Relaxed structures: NaNCO

In NaNCO, one Na atom in 8 was replaced by Mg or Cd. All runs used one cell of 32 atoms, in which the atoms and the lattice relaxed.

Mg substituting for Na in NaNCO (R3m), 1 in 8, relaxed in r2SCAN (VASP):
{"group": "R3m", "cell": {"a": 7.131, "c": 29.47}, "sites": [["C", "3a", 0, 0, 0.5004], ["C", "3a", 0, 0, 0.9996], ["C", "9b", 0.0261, 0.5131, 0.9974], ["C", "9b", 0.1875, 0.3749, 0.8343], ["Mg", "3a", 0, 0, 0.2456], ["N", "3a", 0, 0, 0.0398], ["N", "3a", 0, 0, 0.5407], ["N", "9b", 0.0011, 0.5005, 0.0371], ["N", "9b", 0.1853, 0.3705, 0.8751], ["Na", "3a", 0, 0, 0.7494], ["Na", "9b", 0.0008, 0.5004, 0.7495], ["Na", "9b", 0.1694, 0.3388, 0.5796], ["O", "3a", 0, 0, 0.4589], ["O", "3a", 0, 0, 0.958], ["O", "9b", 0.0021, 0.501, 0.4604], ["O", "9b", 0.048, 0.524, 0.9558]]}

Mg substituting for Na in NaNCO (R3m), 1 in 8, relaxed in LDA (VASP):
{"group": "R3m", "cell": {"a": 6.937, "c": 29.33}, "sites": [["C", "3a", 0, 0, 0.5005], ["C", "3a", 0, 0, 0.9999], ["C", "9b", 0.0426, 0.5213, 0.9992], ["C", "9b", 0.1792, 0.3583, 0.8359], ["Mg", "3a", 0, 0, 0.2537], ["N", "3a", 0, 0, 0.4601], ["N", "3a", 0, 0, 0.9594], ["N", "9b", 0.0359, 0.518, 0.9582], ["N", "9b", 0.1667, 0.3334, 0.7959], ["Na", "3a", 0, 0, 0.7502], ["Na", "9b", 0.0053, 0.5026, 0.2534], ["Na", "9b", 0.1673, 0.3346, 0.0839], ["O", "3a", 0, 0, 0.0416], ["O", "3a", 0, 0, 0.5423], ["O", "9b", 0.167, 0.3341, 0.3733], ["O", "9b", 0.1895, 0.379, 0.8777]]}

Cd substituting for Na in NaNCO (R3m), 1 in 8, relaxed in r2SCAN (VASP):
{"group": "R3m", "cell": {"a": 7.222, "c": 30.214}, "sites": [["C", "3a", 0, 0, 0.0008], ["C", "3a", 0, 0, 0.5014], ["C", "9b", 0.0206, 0.5103, 0.9992], ["C", "9b", 0.1704, 0.3408, 0.8345], ["Cd", "3a", 0, 0, 0.7552], ["N", "3a", 0, 0, 0.4621], ["N", "3a", 0, 0, 0.9615], ["N", "9b", 0.0011, 0.5005, 0.9601], ["N", "9b", 0.1714, 0.3429, 0.795], ["Na", "3a", 0, 0, 0.2528], ["Na", "9b", 0.001, 0.5005, 0.2533], ["Na", "9b", 0.168, 0.336, 0.0848], ["O", "3a", 0, 0, 0.0413], ["O", "3a", 0, 0, 0.5419], ["O", "9b", 0.0012, 0.5006, 0.5415], ["O", "9b", 0.0379, 0.5189, 0.0395]]}

Cd substituting for Na in NaNCO (R3m), 1 in 8, relaxed in LDA (VASP):
{"group": "R3m", "cell": {"a": 6.994, "c": 30.005}, "sites": [["C", "3a", 0, 0, 0.4988], ["C", "3a", 0, 0, 0.9992], ["C", "9b", 0.0105, 0.5052, 0.499], ["C", "9b", 0.1754, 0.3509, 0.3338], ["Cd", "3a", 0, 0, 0.2438], ["N", "3a", 0, 0, 0.0387], ["N", "3a", 0, 0, 0.5383], ["N", "9b", 0.0081, 0.5041, 0.5388], ["N", "9b", 0.167, 0.334, 0.3732], ["Na", "3a", 0, 0, 0.7479], ["Na", "9b", 0.0021, 0.501, 0.2488], ["Na", "9b", 0.1671, 0.3342, 0.0805], ["O", "3a", 0, 0, 0.458], ["O", "3a", 0, 0, 0.9584], ["O", "9b", 0.0002, 0.5001, 0.4584], ["O", "9b", 0.1816, 0.3632, 0.2931]]}
